PbSi3C3Sn (R3m)

This crystal was modelled from GeSi3C3Sn (R3m; itself made from SiC by substitution) by replacing Ge by Pb.

Method
VASP relaxed the cell in rev-vdW-DF2, with PBE PAW potentials (C, Si, Sn_d, Pb_d), a 520 eV cutoff, Gaussian smearing of 0.1 eV.

Computing times, on virtual CPUs of a shared server
Method | k-points | One run
rev-vdW-DF2 (VASP) | 14×14×14 | 2.1 min on 8 CPUs
r2SCAN (VASP) | 14×14×14 | 6.2 min on 4 CPUs
One run is the wall time to compute the 8-atom cell from scratch, at fixed geometry with those k-points, plus any analysis of its bands, orbitals and charges, which differs between methods.

The density of states is a broadened average over interpolated bands, and can be 20% or more from the value at the Fermi level itself. The formation energy's elemental references include diamond-cubic C.

Structure
The crystal is trigonal (R3m). Its primitive cell in JSON:
{"lattice_angstrom": [[3.1381, 0.0, 0.0], [-1.5691, -2.7177, 0.0], [0.0, 1.8118, -14.2751]], "species": ["C", "C", "C", "Si", "Si", "Si", "Pb", "Sn"], "fractional": [[0.9984, 0.9969, 0.9953], [0.7233, 0.4465, 0.1698], [0.273, 0.546, 0.819], [0.0431, 0.0862, 0.1294], [0.5921, 0.1843, 0.7764], [0.3176, 0.6351, 0.9527], [0.5265, 0.0531, 0.5796], [0.776, 0.5519, 0.3279]]}

Properties
Method | Formation energy (eV/atom) | Volume per atom (Å³) | Density of states at E_F (states/eV per atom)
rev-vdW-DF2 | −0.017 | 15.22 | 0.22

It has no band gap in rev-vdW-DF2.